Trigonal Cr4VN5 from first principles

Cr4VN5 was built from Ti4VN5 (R-3m; itself made from TiN by substitution) by replacing Ti by Cr.

How was it computed?
Structure relaxed by PBEsol in the program VASP. Relaxed separately: the machine-learned potential PET-OMat-S.

Computing times, on virtual CPUs of a shared AMD EPYC server
Method | k-points | One run
PBEsol (VASP) | 11×11×11 | 3.4 min on 12 CPUs
TPSS (VASP) | 11×11×11 | 38 min on 8 CPUs
PET-OMat-S | n/a | under 1 s on 1 CPU
One run is the wall time to compute the 10-atom cell from scratch, at fixed geometry with those k-points, plus any analysis of its bands, orbitals and charges, which differs between methods.

A machine-learned potential finds that this structure, once disturbed, distorts and gains at least 6 meV per atom. The density of states is a broadened average over interpolated bands, and can be 20% or more from the value at the Fermi level itself. The spins were started parallel, and another order may lie lower.

Where are the atoms?
The crystal is trigonal, R-3m (No. 166, hexagonal axes), with a = 2.906 Å, c = 34.607 Å. Its sites are N 6c (0, 0, 0.0996), 3b (0, 0, 1/2), 6c (0, 0, 0.2998); Cr 6c (0, 0, 0.3989), 6c (0, 0, 0.1993); V 3a (0, 0, 0).

What is known of its stability?
At 0 K, PET-OMat-S finds it unstable, with imaginary vibration in a supercell of 40 atoms (down to 163i cm⁻¹).

What does the calculation predict?
Formation energy (eV/atom): PBEsol gives −0.648, PET-OMat-S gives −0.561
Spin moment per atom (μB): PBEsol gives 0.80
Volume per atom (Å³): PBEsol gives 8.44, PET-OMat-S gives 8.78
Bulk modulus (GPa): PET-OMat-S gives 230
Density of states at E_F (states/eV per atom): PBEsol gives 0.93

It has no band gap in PBEsol, and the states at the Fermi level are mainly Cr d. In Quantum ESPRESSO, PBEsol converged to another spin state.